Relaxed structures: CuNbMo14

Hydrostatic pressure was applied to CuNbMo14. The atoms and the lattice relaxed at each pressure.

CuNbMo14 (Cmmm), at 2 GPa, relaxed in r2SCAN (VASP):
{"group": "Cmmm", "cell": {"a": 6.293, "b": 8.892, "c": 8.869}, "sites": [["Cu", "2a", 0, 0, 0], ["Mo", "2c", 0, 0.5, 0.5], ["Mo", "2d", 0, 0, 0.5], ["Mo", "4e", 0.25, 0.25, 0], ["Mo", "4f", 0.25, 0.25, 0.5], ["Mo", "8n", 0, 0.2451, 0.2466], ["Mo", "8o", 0.2495, 0, 0.2531], ["Nb", "2b", 0, 0.5, 0]]}

CuNbMo14 (Cmmm), at 2 GPa, relaxed in PBEsol (VASP):
{"group": "Cmmm", "cell": {"a": 6.246, "b": 8.824, "c": 8.809}, "sites": [["Cu", "2a", 0, 0, 0], ["Mo", "2c", 0, 0.5, 0.5], ["Mo", "2d", 0, 0, 0.5], ["Mo", "4e", 0.25, 0.25, 0], ["Mo", "4f", 0.25, 0.25, 0.5], ["Mo", "8n", 0, 0.2453, 0.2469], ["Mo", "8o", 0.2499, 0, 0.253], ["Nb", "2b", 0, 0.5, 0]]}

CuNbMo14 (Cmmm), at 4 GPa, relaxed in r2SCAN (VASP):
{"group": "Cmmm", "cell": {"a": 6.277, "b": 8.869, "c": 8.848}, "sites": [["Cu", "2a", 0, 0, 0], ["Mo", "2c", 0, 0.5, 0.5], ["Mo", "2d", 0, 0, 0.5], ["Mo", "4e", 0.25, 0.25, 0], ["Mo", "4f", 0.25, 0.25, 0.5], ["Mo", "8n", 0, 0.2451, 0.2466], ["Mo", "8o", 0.2495, 0, 0.253], ["Nb", "2b", 0, 0.5, 0]]}

CuNbMo14 (Cmmm), at 4 GPa, relaxed in PBEsol (VASP):
{"group": "Cmmm", "cell": {"a": 6.231, "b": 8.802, "c": 8.788}, "sites": [["Cu", "2a", 0, 0, 0], ["Mo", "2c", 0, 0.5, 0.5], ["Mo", "2d", 0, 0, 0.5], ["Mo", "4e", 0.25, 0.25, 0], ["Mo", "4f", 0.25, 0.25, 0.5], ["Mo", "8n", 0, 0.2453, 0.2468], ["Mo", "8o", 0.2499, 0, 0.2528], ["Nb", "2b", 0, 0.5, 0]]}

CuNbMo14 (Cmmm), at 6 GPa, relaxed in r2SCAN (VASP):
{"group": "Cmmm", "cell": {"a": 6.262, "b": 8.848, "c": 8.827}, "sites": [["Cu", "2a", 0, 0, 0], ["Mo", "2c", 0, 0.5, 0.5], ["Mo", "2d", 0, 0, 0.5], ["Mo", "4e", 0.25, 0.25, 0], ["Mo", "4f", 0.25, 0.25, 0.5], ["Mo", "8n", 0, 0.2451, 0.2466], ["Mo", "8o", 0.2496, 0, 0.2528], ["Nb", "2b", 0, 0.5, 0]]}

CuNbMo14 (Cmmm), at 6 GPa, relaxed in PBEsol (VASP):
{"group": "Cmmm", "cell": {"a": 6.216, "b": 8.781, "c": 8.768}, "sites": [["Cu", "2a", 0, 0, 0], ["Mo", "2c", 0, 0.5, 0.5], ["Mo", "2d", 0, 0, 0.5], ["Mo", "4e", 0.25, 0.25, 0], ["Mo", "4f", 0.25, 0.25, 0.5], ["Mo", "8n", 0, 0.2453, 0.2468], ["Mo", "8o", 0.25, 0, 0.2527], ["Nb", "2b", 0, 0.5, 0]]}

CuNbMo14 (Cmmm), at 8 GPa, relaxed in r2SCAN (VASP):
{"group": "Cmmm", "cell": {"a": 6.248, "b": 8.827, "c": 8.806}, "sites": [["Cu", "2a", 0, 0, 0], ["Mo", "2c", 0, 0.5, 0.5], ["Mo", "2d", 0, 0, 0.5], ["Mo", "4e", 0.25, 0.25, 0], ["Mo", "4f", 0.25, 0.25, 0.5], ["Mo", "8n", 0, 0.2452, 0.2466], ["Mo", "8o", 0.2496, 0, 0.2527], ["Nb", "2b", 0, 0.5, 0]]}

CuNbMo14 (Cmmm), at 8 GPa, relaxed in PBEsol (VASP):
{"group": "Cmmm", "cell": {"a": 6.202, "b": 8.76, "c": 8.749}, "sites": [["Cu", "2a", 0, 0, 0], ["Mo", "2c", 0, 0.5, 0.5], ["Mo", "2d", 0, 0, 0.5], ["Mo", "4e", 0.25, 0.25, 0], ["Mo", "4f", 0.25, 0.25, 0.5], ["Mo", "8n", 0, 0.2453, 0.2468], ["Mo", "8o", 0.25, 0.5, 0.2525], ["Nb", "2b", 0, 0.5, 0]]}
